Computed properties of CuZn2ScSe4 (I-42m)

This crystal was modelled from CuZn2AlSe4 (I-42m; itself made from CuZn2GaS4 by substitution) by replacing Al by Sc.

Method
The geometry is from PBE (VASP, 500 eV cutoff) under symmetry constraints. Single-point runs followed with r2SCAN (VASP). Values from the machine-learned potential PET-OMat-S follow a separate relaxation.

Computing times, on virtual CPUs of a shared server
Method | k-points | One run
PBE (VASP) | 6×6×6 | 3.4 min on 1 CPU
r2SCAN (VASP) | 6×6×6 | 8.9 min on 2 CPUs
PET-OMat-S | n/a | under 1 s on 1 CPU
One run is the wall time to compute the 8-atom cell from scratch, at fixed geometry with those k-points, plus any analysis of its bands, orbitals and charges, which differs between methods.

Structure
The crystal is tetragonal (I-42m). Its primitive cell in fractional coordinates:
a, b, c = 7.159, 7.159, 7.159 Å; α, β, γ = 132.78°, 132.78°, 69°
Sc 0 0 0
Cu 0.5 0.5 0
Zn 0.75 0.25 0.5
Zn 0.25 0.75 0.5
Se 0.6121 0.6121 0.4786
Se 0.3879 0.8665 0
Se 0.1335 0.1335 0.5214
Se 0.8665 0.3879 0

Sc has 4 Se at 2.59 Å; Zn has 4 Se at 2.49 Å; Cu has 4 Se at 2.45 Å.

Properties
Property | Method and value
Band gap (eV) | PBE gives 1.27, r2SCAN gives 1.58
Formation energy (eV/atom) | PBE gives −0.826, PET-OMat-S gives −0.827
Volume per atom (Å³) | PBE gives 24.26, PET-OMat-S gives 24.20
Bulk modulus (GPa) | PET-OMat-S gives 57
Harmonic-mean hole mass (m_e) | r2SCAN gives 1.07
Shear modulus (GPa) | PET-OMat-S gives 18
Debye temperature from elasticity (K) | PET-OMat-S gives 224

In PBE the gap is indirect; the valence edge is mainly Cu d and Se p; the conduction edge is mainly Zn s, Sc d and Se s. Local-orbital LDA in the program CP2K disagrees on the volume per atom, giving 22.45 Å³.

Stability
At 0 K, PBE finds no imaginary vibration at the zone centre.